Relaxed structures: LaRhNiGa2

One point defect at a time was put into LaRhNiGa2: Rh-on-Ni antisite; Ga vacancy (5-fold site). The perfect cell has 30 atoms. Its lattice was held, and the atoms relaxed.

A neutral Rh-on-Ni antisite in LaRhNiGa2 (P4/nmm), 30-atom cell, relaxed in r2SCAN:
{"group": "Cmm2", "cell": {"a": 6.078, "b": 18.235, "c": 9.719}, "sites": [["Ga", "2a", 0, 0, 0.8693], ["Ga", "2b", 0, 0.5, 0.1336], ["Ga", "4c", 0.25, 0.25, 0.4985], ["Ga", "4e", 0, 0.1652, 0.1296], ["Ga", "4e", 0, 0.3335, 0.8728], ["Ga", "8f", 0.2372, 0.4112, 0.4972], ["La", "2a", 0, 0, 0.2497], ["La", "2b", 0, 0.5, 0.753], ["La", "4e", 0, 0.1661, 0.7555], ["La", "4e", 0, 0.3309, 0.2418], ["Ni", "2b", 0, 0.5, 0.382], ["Ni", "4e", 0, 0.1668, 0.3778], ["Ni", "4e", 0, 0.3289, 0.6269], ["Rh", "2a", 0, 0, 0.6117], ["Rh", "4c", 0.25, 0.25, 0.0015], ["Rh", "8f", 0.2492, 0.4176, 0.0008]]}

A neutral Rh-on-Ni antisite in LaRhNiGa2 (P4/nmm), 30-atom cell, relaxed in PBEsol:
{"group": "Cmm2", "cell": {"a": 6.017, "b": 18.051, "c": 9.679}, "sites": [["Ga", "2a", 0, 0, 0.8682], ["Ga", "2b", 0, 0.5, 0.1361], ["Ga", "4c", 0.25, 0.25, 0.4983], ["Ga", "4e", 0, 0.1653, 0.1314], ["Ga", "4e", 0, 0.3336, 0.8708], ["Ga", "8f", 0.2382, 0.4114, 0.4971], ["La", "2a", 0, 0, 0.2494], ["La", "2b", 0, 0.5, 0.753], ["La", "4e", 0, 0.1662, 0.7558], ["La", "4e", 0, 0.331, 0.2415], ["Ni", "2b", 0, 0.5, 0.3822], ["Ni", "4e", 0, 0.167, 0.3774], ["Ni", "4e", 0, 0.3289, 0.6266], ["Rh", "2a", 0, 0, 0.6126], ["Rh", "4c", 0.25, 0.25, 0.0014], ["Rh", "8f", 0.2489, 0.4176, 0.001]]}

A neutral Ga vacancy (5-fold site) in LaRhNiGa2 (P4/nmm), 30-atom cell, relaxed in r2SCAN:
{"group": "Cmm2", "cell": {"a": 6.078, "b": 18.235, "c": 9.719}, "sites": [["Ga", "2b", 0, 0.5, 0.1184], ["Ga", "4c", 0.25, 0.25, 0.4954], ["Ga", "4e", 0, 0.1659, 0.1232], ["Ga", "4e", 0, 0.3359, 0.8682], ["Ga", "8f", 0.2419, 0.0809, 0.4965], ["La", "2a", 0, 0, 0.233], ["La", "2b", 0, 0.5, 0.7541], ["La", "4e", 0, 0.1649, 0.7539], ["La", "4e", 0, 0.335, 0.2377], ["Ni", "2a", 0, 0, 0.8087], ["Ni", "2b", 0, 0.5, 0.3762], ["Ni", "4e", 0, 0.1637, 0.3738], ["Ni", "4e", 0, 0.3368, 0.6149], ["Rh", "4c", 0.25, 0.25, 0.9935], ["Rh", "8f", 0.2329, 0.0783, 0.9838]]}

A neutral Ga vacancy (5-fold site) in LaRhNiGa2 (P4/nmm), 30-atom cell, relaxed in PBEsol:
{"group": "Cmm2", "cell": {"a": 6.017, "b": 18.051, "c": 9.679}, "sites": [["Ga", "2b", 0, 0.5, 0.1181], ["Ga", "4c", 0.25, 0.25, 0.4952], ["Ga", "4e", 0, 0.1657, 0.1254], ["Ga", "4e", 0, 0.3358, 0.8666], ["Ga", "8f", 0.2397, 0.0793, 0.4996], ["La", "2a", 0, 0, 0.2328], ["La", "2b", 0, 0.5, 0.7553], ["La", "4e", 0, 0.1655, 0.754], ["La", "4e", 0, 0.3357, 0.2383], ["Ni", "2a", 0, 0, 0.8007], ["Ni", "2b", 0, 0.5, 0.3737], ["Ni", "4e", 0, 0.1632, 0.3746], ["Ni", "4e", 0, 0.3371, 0.6148], ["Rh", "4c", 0.25, 0.25, 0.9945], ["Rh", "8f", 0.2307, 0.078, 0.9817]]}
